Crystal record: HfNb2O7 (Pa-3)

This crystal was built from HfV2O7 (Pa-3) by replacing V by Nb.

Method
The geometry is from r2SCAN (500 eV cutoff) under symmetry constraints. Single-point runs followed with the hybrid HSE06. Values from PBEsol and the machine-learned potential PET-OMAD-S+D3(BJ) follow a separate relaxation.

Computing times, on virtual CPUs of a shared Intel Xeon server
Method | k-points | One run
r2SCAN | 2×2×2 | 75 s on 2 CPUs
PBEsol | 2×2×2 | 1.7 min on 2 CPUs
HISS | 1×1×1 | 49 s on 2 CPUs
HSE06 | 1×1×1 | 58 s on 2 CPUs
PET-OMAD-S+D3(BJ) | n/a | under 1 s on 1 CPU
One run is the wall time to compute the 40-atom cell from scratch, at fixed geometry with those k-points, plus any analysis of its bands, orbitals and charges, which differs between methods.

Structure
data_HfNb2O7
_symmetry_space_group_name_H-M 'Pa-3'
_symmetry_Int_Tables_number 205
_cell_length_a 9.195
_cell_length_b 9.195
_cell_length_c 9.195
_cell_angle_alpha 90
_cell_angle_beta 90
_cell_angle_gamma 90
loop_
_atom_site_label
_atom_site_fract_x
_atom_site_fract_y
_atom_site_fract_z
O1 0 0 0.5
O2 0.1905 0.4001 0.434
Nb1 0.3803 0.3803 0.3803
Hf1 0 0 0

Hf has 6 O at 2.07 Å; Nb has 4 O at 1.82 to 1.91 Å.

Stability
At 0 K, r2SCAN finds no imaginary vibration at the zone centre.

Properties
Property | Method and value
Band gap (eV) | r2SCAN gives 4.27, HSE06 gives 5.30, PBEsol gives 3.74
Formation energy (eV/atom) | r2SCAN gives −3.078, PBEsol gives −2.881
Volume per atom (Å³) | r2SCAN gives 19.44, PBEsol gives 19.46, PET-OMAD-S+D3(BJ) gives 18.96
Mean static permittivity | r2SCAN gives 10.4, PBEsol gives 10.9
Bulk modulus (GPa) | PBEsol gives 55, PET-OMAD-S+D3(BJ) gives 46
Harmonic-mean electron mass (m_e) | r2SCAN gives 0.787, PBEsol gives 0.745
Harmonic-mean hole mass (m_e) | r2SCAN gives 5.21, PBEsol gives 6.18
Long-wavelength refractive index | r2SCAN gives 1.81, PBEsol gives 1.87

In r2SCAN the gap is direct; the valence edge is mainly O p; the conduction edge is mainly Nb d and Hf d.